Relaxed structures: SnGeO4

In SnGeO4, one Sn atom in 4 was replaced by Ag or Bi. All runs used one cell of 24 atoms, in which the atoms and the lattice relaxed.

Ag substituting for Sn in SnGeO4 (P-421m), 1 in 4, spin-polarized, relaxed in r2SCAN (VASP):
24
Lattice="4.5792 4.5792 0 -4.5759 4.5759 0 -0.0016 -4.5776 6.1195" pbc="T T T"
Ag -2.288 2.288 0.803
Sn 2.29 2.29 0.805
O -0.832 0.832 0.871
O -3.744 3.744 0.871
O 0.857 3.723 0.87
O -0.853 5.433 0.87
Ge 0.002 4.578 2.316
Ge 0 0 2.361
O 1.371 1.371 2.398
O -1.371 3.205 2.414
O 3.208 3.208 2.398
O 1.374 5.95 2.414
O 0.917 -0.917 3.741
O -0.917 0.917 3.741
O 3.664 0.915 3.709
O 0.915 3.664 3.709
Ge -2.288 2.288 3.781
Ge 2.29 2.29 3.78
O -1.438 -1.438 5.224
O -3.141 1.435 5.25
O 1.438 1.438 5.224
O -1.435 3.141 5.25
Sn 0 0 5.336
Sn 0.002 4.578 5.3

Ag substituting for Sn in SnGeO4 (P-421m), 1 in 4, spin-polarized, relaxed in PBEsol (VASP):
24
Lattice="4.5856 4.5856 0 -4.5833 4.5833 0 -0.0012 -4.5845 6.1321" pbc="T T T"
Ag -2.292 2.292 0.804
Sn 2.293 2.293 0.806
O -0.836 0.836 0.872
O -3.747 3.747 0.872
O 0.857 3.729 0.872
O -0.854 5.44 0.872
Ge 0.001 4.584 2.32
Ge 0 0 2.363
O 1.375 1.375 2.404
O -1.378 3.205 2.411
O 3.21 3.21 2.404
O 1.38 5.964 2.411
O 0.916 -0.916 3.749
O -0.916 0.916 3.749
O 3.672 0.913 3.716
O 0.913 3.672 3.716
Ge -2.292 2.292 3.786
Ge 2.293 2.293 3.791
O -1.444 -1.444 5.244
O 1.444 1.444 5.244
Sn 0 0 5.347
O -3.144 1.439 5.259
O -1.439 3.144 5.259
Sn 0.001 4.584 5.315

Bi substituting for Sn in SnGeO4 (P-421m), 1 in 4, relaxed in r2SCAN (VASP):
24
Lattice="4.6126 4.6126 0 -4.6468 4.6468 0 0.0171 -4.6297 6.1964" pbc="T T T"
Bi -2.323 2.323 0.815
Sn 2.306 2.306 0.815
O -0.819 0.819 0.884
O -3.828 3.828 0.884
O 0.841 3.771 0.878
O -0.876 5.488 0.878
Ge 0 0 2.396
O 1.385 1.385 2.402
O 3.228 3.228 2.402
Ge -0.017 4.63 2.386
O -1.373 3.274 2.525
O 1.338 5.985 2.525
O 0.933 -0.933 3.773
O -0.933 0.933 3.773
O 3.695 0.917 3.777
Ge 2.306 2.306 3.783
O 0.917 3.695 3.777
Ge -2.323 2.323 3.875
O -1.427 -1.427 5.202
O 1.427 1.427 5.202
O -3.182 1.465 5.339
O -1.465 3.182 5.339
Sn 0 0 5.372
Sn -0.017 4.63 5.354
